Relaxed structures: VNb3N4

Hydrostatic pressure was applied to VNb3N4. The atoms and the lattice relaxed at each pressure.

VNb3N4 (R-3m), unstable to distortion according to a learned potential, relaxed in PBE (VASP):
{"group": "R-3m", "cell": {"a": 3.076, "c": 30.147}, "sites": [["N", "6c", 0, 0, 0.129], ["N", "6c", 0, 0, 0.3766], ["Nb", "3a", 0, 0, 0], ["Nb", "6c", 0, 0, 0.2472], ["V", "3b", 0, 0, 0.5]]}

VNb3N4 (R-3m), unstable to distortion according to a learned potential, relaxed in r2SCAN (VASP):
{"group": "R-3m", "cell": {"a": 3.068, "c": 30.121}, "sites": [["N", "6c", 0, 0, 0.129], ["N", "6c", 0, 0, 0.3767], ["Nb", "3a", 0, 0, 0], ["Nb", "6c", 0, 0, 0.2471], ["V", "3b", 0, 0, 0.5]]}

VNb3N4 (R-3m), at 4 GPa, relaxed in PBE (VASP):
{"group": "R-3m", "cell": {"a": 3.063, "c": 30.02}, "sites": [["N", "6c", 0, 0, 0.1291], ["N", "6c", 0, 0, 0.3766], ["Nb", "3a", 0, 0, 0], ["Nb", "6c", 0, 0, 0.2471], ["V", "3b", 0, 0, 0.5]]}

VNb3N4 (R-3m), at 4 GPa, relaxed in r2SCAN (VASP):
{"group": "R-3m", "cell": {"a": 3.055, "c": 30.011}, "sites": [["N", "6c", 0, 0, 0.1292], ["N", "6c", 0, 0, 0.3767], ["Nb", "3a", 0, 0, 0], ["Nb", "6c", 0, 0, 0.247], ["V", "3b", 0, 0, 0.5]]}

VNb3N4 (R-3m), at 8 GPa, relaxed in PBE (VASP):
{"group": "R-3m", "cell": {"a": 3.051, "c": 29.898}, "sites": [["N", "6c", 0, 0, 0.1292], ["N", "6c", 0, 0, 0.3767], ["Nb", "3a", 0, 0, 0], ["Nb", "6c", 0, 0, 0.2471], ["V", "3b", 0, 0, 0.5]]}

VNb3N4 (R-3m), at 8 GPa, relaxed in r2SCAN (VASP):
{"group": "R-3m", "cell": {"a": 3.043, "c": 29.904}, "sites": [["N", "6c", 0, 0, 0.1293], ["N", "6c", 0, 0, 0.3767], ["Nb", "3a", 0, 0, 0], ["Nb", "6c", 0, 0, 0.247], ["V", "3b", 0, 0, 0.5]]}

VNb3N4 (R-3m), at 16 GPa, relaxed in PBE (VASP):
{"group": "R-3m", "cell": {"a": 3.028, "c": 29.682}, "sites": [["N", "6c", 0, 0, 0.1294], ["N", "6c", 0, 0, 0.3767], ["Nb", "3a", 0, 0, 0], ["Nb", "6c", 0, 0, 0.2471], ["V", "3b", 0, 0, 0.5]]}

VNb3N4 (R-3m), at 16 GPa, relaxed in r2SCAN (VASP):
{"group": "R-3m", "cell": {"a": 3.021, "c": 29.7}, "sites": [["N", "6c", 0, 0, 0.1294], ["N", "6c", 0, 0, 0.3768], ["Nb", "3a", 0, 0, 0], ["Nb", "6c", 0, 0, 0.247], ["V", "3b", 0, 0, 0.5]]}
